Relaxed structures: SnF3

In SnF3, every Sn atom was replaced by Si, Ge or Pb. Each began in the structure of SnF3, and the atoms and the lattice relaxed within its symmetry.

SnF3 (Fm-3m), relaxed in r2SCAN (our DFT code):
{"group": "Fm-3m", "cell": {"a": 8.702}, "sites": [["F", "24e", 0, 0, 0.2274], ["Sn", "4a", 0, 0, 0], ["Sn", "4b", 0, 0, 0.5]]}

SnF3 (Fm-3m), relaxed in WC (GPAW):
{"group": "Fm-3m", "cell": {"a": 8.652}, "sites": [["F", "24e", 0, 0, 0.2293], ["Sn", "4a", 0, 0, 0], ["Sn", "4b", 0, 0, 0.5]]}

SnF3 (Fm-3m), relaxed in SCAN+rVV10 (VASP):
{"group": "Fm-3m", "cell": {"a": 8.674}, "sites": [["F", "24e", 0, 0, 0.2283], ["Sn", "4a", 0, 0, 0], ["Sn", "4b", 0, 0, 0.5]]}

SiF3 (Fm-3m), unstable to distortion according to a learned potential, relaxed in r2SCAN (our DFT code):
{"group": "Fm-3m", "cell": {"a": 7.779}, "sites": [["F", "24e", 0, 0, 0.2181], ["Si", "4a", 0, 0, 0], ["Si", "4b", 0, 0, 0.5]]}

SiF3 (Fm-3m), unstable to distortion according to a learned potential, relaxed in PBEsol (our DFT code):
{"group": "Fm-3m", "cell": {"a": 7.757}, "sites": [["F", "24e", 0, 0, 0.2198], ["Si", "4a", 0, 0, 0], ["Si", "4b", 0, 0, 0.5]]}

SiF3 (Fm-3m), unstable to distortion according to a learned potential, relaxed in WC (GPAW):
{"group": "Fm-3m", "cell": {"a": 7.756}, "sites": [["F", "24e", 0, 0, 0.221], ["Si", "4a", 0, 0, 0], ["Si", "4b", 0, 0, 0.5]]}

SiF3 (Fm-3m), unstable to distortion according to a learned potential, relaxed in SCAN+rVV10 (VASP):
{"group": "Fm-3m", "cell": {"a": 7.724}, "sites": [["F", "24e", 0, 0, 0.2197], ["Si", "4a", 0, 0, 0], ["Si", "4b", 0, 0, 0.5]]}

GeF3 (Fm-3m), unstable to distortion according to a learned potential, relaxed in r2SCAN (our DFT code):
{"group": "Fm-3m", "cell": {"a": 8.053}, "sites": [["F", "24e", 0, 0, 0.2241], ["Ge", "4a", 0, 0, 0], ["Ge", "4b", 0, 0, 0.5]]}

GeF3 (Fm-3m), unstable to distortion according to a learned potential, relaxed in PBEsol (our DFT code):
{"group": "Fm-3m", "cell": {"a": 8.052}, "sites": [["F", "24e", 0, 0, 0.2258], ["Ge", "4a", 0, 0, 0], ["Ge", "4b", 0, 0, 0.5]]}

GeF3 (Fm-3m), unstable to distortion according to a learned potential, relaxed in WC (GPAW):
{"group": "Fm-3m", "cell": {"a": 8.024}, "sites": [["F", "24e", 0, 0, 0.2272], ["Ge", "4a", 0, 0, 0], ["Ge", "4b", 0, 0, 0.5]]}

GeF3 (Fm-3m), unstable to distortion according to a learned potential, relaxed in SCAN+rVV10 (VASP):
{"group": "Fm-3m", "cell": {"a": 8.022}, "sites": [["F", "24e", 0, 0, 0.2253], ["Ge", "4a", 0, 0, 0], ["Ge", "4b", 0, 0, 0.5]]}

PbF3 (Fm-3m), relaxed in r2SCAN (our DFT code):
{"group": "Fm-3m", "cell": {"a": 8.996}, "sites": [["F", "24e", 0, 0, 0.2312], ["Pb", "4a", 0, 0, 0], ["Pb", "4b", 0, 0, 0.5]]}

PbF3 (Fm-3m), relaxed in WC (GPAW):
{"group": "Fm-3m", "cell": {"a": 8.938}, "sites": [["F", "24e", 0, 0, 0.2332], ["Pb", "4a", 0, 0, 0], ["Pb", "4b", 0, 0, 0.5]]}

PbF3 (Fm-3m), relaxed in SCAN+rVV10 (VASP):
{"group": "Fm-3m", "cell": {"a": 8.955}, "sites": [["F", "24e", 0, 0, 0.2322], ["Pb", "4a", 0, 0, 0], ["Pb", "4b", 0, 0, 0.5]]}

PbF3 (Fm-3m), held on the lattice of SnF3, relaxed in r2SCAN (our DFT code):
{"group": "Fm-3m", "cell": {"a": 8.702}, "sites": [["F", "24e", 0, 0, 0.2648], ["Pb", "4a", 0, 0, 0], ["Pb", "4b", 0, 0, 0.5]]}

PbF3 (Fm-3m), held on the lattice of SnF3, relaxed in PBEsol (our DFT code):
{"group": "Fm-3m", "cell": {"a": 8.692}, "sites": [["F", "24e", 0, 0, 0.2633], ["Pb", "4a", 0, 0, 0], ["Pb", "4b", 0, 0, 0.5]]}

PbF3 (Fm-3m), held on the lattice of SnF3, relaxed in WC (GPAW):
{"group": "Fm-3m", "cell": {"a": 8.652}, "sites": [["F", "24e", 0, 0, 0.2629], ["Pb", "4a", 0, 0, 0], ["Pb", "4b", 0, 0, 0.5]]}

PbF3 (Fm-3m), held on the lattice of SnF3, relaxed in SCAN+rVV10 (VASP):
{"group": "Fm-3m", "cell": {"a": 8.674}, "sites": [["F", "24e", 0, 0, 0.2641], ["Pb", "4a", 0, 0, 0], ["Pb", "4b", 0, 0, 0.5]]}
